Relaxed structures: Ga4P2AsSb

In Ga4P2AsSb, one As atom in 4 was replaced by Si, Se or Te. All runs used one cell of 32 atoms, in which the atoms and the lattice relaxed.

Si substituting for As in Ga4P2AsSb (R3m), 1 in 4, relaxed in PBEsol:
{"group": "R3m", "cell": {"a": 7.952, "c": 39.563}, "sites": [["As", "9b", 0.0032, 0.5016, 0.8169], ["Ga", "3a", 0, 0, 0.2485], ["Ga", "3a", 0, 0, 0.5033], ["Ga", "3a", 0, 0, 0.7574], ["Ga", "3a", 0, 0, 0.9934], ["Ga", "9b", 0.0007, 0.5003, 0.9933], ["Ga", "9b", 0.0106, 0.5053, 0.5034], ["Ga", "9b", 0.1672, 0.3343, 0.5816], ["Ga", "9b", 0.1675, 0.3351, 0.0893], ["P", "3a", 0, 0, 0.3083], ["P", "3a", 0, 0, 0.5632], ["P", "9b", 0.0001, 0.5001, 0.3083], ["P", "9b", 0.1674, 0.3347, 0.8966], ["Sb", "3a", 0, 0, 0.0606], ["Sb", "9b", 0.168, 0.3361, 0.3935], ["Si", "3a", 0, 0, 0.8165]]}

Se substituting for As in Ga4P2AsSb (R3m), 1 in 4, relaxed in PBEsol:
{"group": "R3m", "cell": {"a": 8.066, "c": 39.239}, "sites": [["As", "9b", 0.1682, 0.3363, 0.1492], ["Ga", "3a", 0, 0, 0.2489], ["Ga", "3a", 0, 0, 0.5046], ["Ga", "3a", 0, 0, 0.7521], ["Ga", "3a", 0, 0, 0.9928], ["Ga", "9b", 0.0008, 0.5004, 0.2488], ["Ga", "9b", 0.0019, 0.501, 0.7537], ["Ga", "9b", 0.167, 0.3339, 0.3264], ["Ga", "9b", 0.1734, 0.3469, 0.838], ["P", "3a", 0, 0, 0.3092], ["P", "3a", 0, 0, 0.5644], ["P", "9b", 0, 0.5, 0.3091], ["P", "9b", 0.0009, 0.5004, 0.5643], ["Sb", "3a", 0, 0, 0.0603], ["Sb", "9b", 0.0027, 0.5013, 0.0608], ["Se", "3a", 0, 0, 0.8166]]}

Te substituting for As in Ga4P2AsSb (R3m), 1 in 4, relaxed in PBEsol (doubtful):
{"group": "R3m", "cell": {"a": 8.093, "c": 39.52}, "sites": [["As", "9b", 0.0032, 0.5016, 0.1839], ["Ga", "3a", 0, 0, 0.0072], ["Ga", "3a", 0, 0, 0.253], ["Ga", "3a", 0, 0, 0.4949], ["Ga", "3a", 0, 0, 0.7506], ["Ga", "9b", 0.0239, 0.5119, 0.4941], ["Ga", "9b", 0.1672, 0.3344, 0.3405], ["Ga", "9b", 0.1673, 0.3345, 0.0842], ["Ga", "9b", 0.1685, 0.3371, 0.5792], ["P", "3a", 0, 0, 0.4354], ["P", "3a", 0, 0, 0.6911], ["P", "9b", 0.0003, 0.5001, 0.435], ["P", "9b", 0.1667, 0.3333, 0.0242], ["Sb", "3a", 0, 0, 0.9398], ["Sb", "9b", 0.1712, 0.3424, 0.2732], ["Te", "3a", 0, 0, 0.1851]]}
